Relaxed structures: PtCoAl

The crystal structure of PtCoAl was changed from C2/m to P-62m, Pnma or P63/mmc. The composition was held, and the atoms and the lattice relaxed within each structure's symmetry.

PtCoAl (C2/m), spin-polarized, relaxed in r2SCAN (doubtful):
{"group": "C2/m", "cell": {"a": 7.95, "b": 3.944, "c": 5.153, "beta": 99.9}, "sites": [["Al", "4i", 0.1503, 0.5, 0.3114], ["Co", "2a", 0, 0, 0], ["Co", "2c", 0, 0, 0.5], ["Pt", "4i", 0.1769, 0.5, 0.8087]]}

PtCoAl (P-62m), spin-polarized, unstable to distortion according to a learned potential, relaxed in r2SCAN:
{"group": "P-62m", "cell": {"a": 6.096, "c": 3.764}, "sites": [["Al", "1b", 0, 0, 0.5], ["Al", "2c", "1/3", "2/3", 0], ["Co", "3f", 0, 0.7611, 0], ["Pt", "3g", 0, 0.4122, 0.5]]}

PtCoAl (Pnma), spin-polarized, relaxed in r2SCAN (doubtful):
{"group": "Pnma", "cell": {"a": 5.387, "b": 3.886, "c": 7.73}, "sites": [["Al", "4c", 0.1222, 0.25, 0.6091], ["Co", "4c", 0.0822, 0.25, 0.9377], ["Pt", "4c", 0.152, 0.25, 0.2801]]}

PtCoAl (P63/mmc), spin-polarized, unstable to distortion according to a learned potential, relaxed in r2SCAN (doubtful):
{"group": "P6_3/mmc", "cell": {"a": 4.133, "c": 5.332}, "sites": [["Al", "2d", "1/3", "2/3", 0.75], ["Co", "2c", "1/3", "2/3", 0.25], ["Pt", "2a", 0, 0, 0]]}

PtCoAl (P63/mmc), spin-polarized, unstable to distortion according to a learned potential, relaxed in HSE06 (doubtful):
{"group": "P6_3/mmc", "cell": {"a": 4.164, "c": 5.402}, "sites": [["Al", "2d", "1/3", "2/3", 0.75], ["Co", "2c", "1/3", "2/3", 0.25], ["Pt", "2a", 0, 0, 0]]}
